Computed properties of Fe3Pt2Ni5 (C2/m)

The starting structure is that of NiFe (R-3m), with 2/5 of the Fe replaced by Pt in one ordered arrangement.

How was it computed?
The geometry is from PBE (VASP, 450 eV cutoff) under symmetry constraints. Values from the machine-learned potential PET-OMat-S follow a separate relaxation.

Computing times, on virtual CPUs of a shared server
Method | k-points | One run
PBE (VASP) | 12×12×3 | 2.6 min on 16 CPUs
PET-OMat-S | n/a | under 1 s on 1 CPU
One run is the wall time to compute the 10-atom cell from scratch, at fixed geometry with those k-points, plus any analysis of its bands, orbitals and charges, which differs between methods.

The density of states is a broadened average over interpolated bands, and can be 20% or more from the value at the Fermi level itself. The spins were started parallel, and another order may lie lower.

Where are the atoms?
Monoclinic, C2/m (No. 12), with a = 8.529 Å, b = 2.633 Å, c = 11.159 Å, β = 101.0°
Fe 2a (0, 0, 0), 4i (0.202, 0, 0.4065)
Ni 4i (0.300, 0, 0.0965), 4i (0.100, 0, 0.6905), 2d (0, 1/2, 1/2)
Pt 4i (0.600, 0, 0.2031)

What does the calculation predict?
Property | PBE | PET-OMat-S
Formation energy (eV/atom) | −0.070 | −0.088
Spin moment per atom (μB) | 1.20 | n/a
Volume per atom (Å³) | 12.30 | 11.67
Bulk modulus (GPa) | n/a | 259
Density of states at E_F (states/eV per atom) | 1.13 | n/a

It has no band gap in PBE, and the states at the Fermi level are mainly Ni d and Fe d. The force field EAM disagrees on the bulk modulus, giving 178 GPa.

What is known of its stability?
At 0 K, PET-OMat-S finds no imaginary vibration in a supercell of 40 atoms.